Relaxed structures: Ge3Si

In Ge3Si, every Si atom was replaced by C or Sn. Each began in the structure of Ge3Si, and the atoms and the lattice relaxed within its symmetry.

Ge3Si (P3m1), relaxed in PBE (GPAW):
{"group": "P3m1", "cell": {"a": 4.011, "c": 13.181}, "sites": [["Ge", "1a", 0, 0, 0.4039], ["Ge", "1a", 0, 0, 0.5922], ["Ge", "1a", 0, 0, 0.9123], ["Ge", "1b", "1/3", "2/3", 0.3385], ["Ge", "1c", "2/3", "1/3", 0.6571], ["Ge", "1c", "2/3", "1/3", 0.8471], ["Si", "1a", 0, 0, 0.0966], ["Si", "1b", "1/3", "2/3", 0.1523]]}

Ge3Sn (P3m1), relaxed in PBE (GPAW):
{"group": "P3m1", "cell": {"a": 4.205, "c": 14.044}, "sites": [["Ge", "1a", 0, 0, 0.4181], ["Ge", "1a", 0, 0, 0.5961], ["Ge", "1a", 0, 0, 0.8887], ["Ge", "1b", "1/3", "2/3", 0.3626], ["Ge", "1c", "2/3", "1/3", 0.6522], ["Ge", "1c", "2/3", "1/3", 0.8328], ["Sn", "1a", 0, 0, 0.0783], ["Sn", "1b", "1/3", "2/3", 0.1712]]}
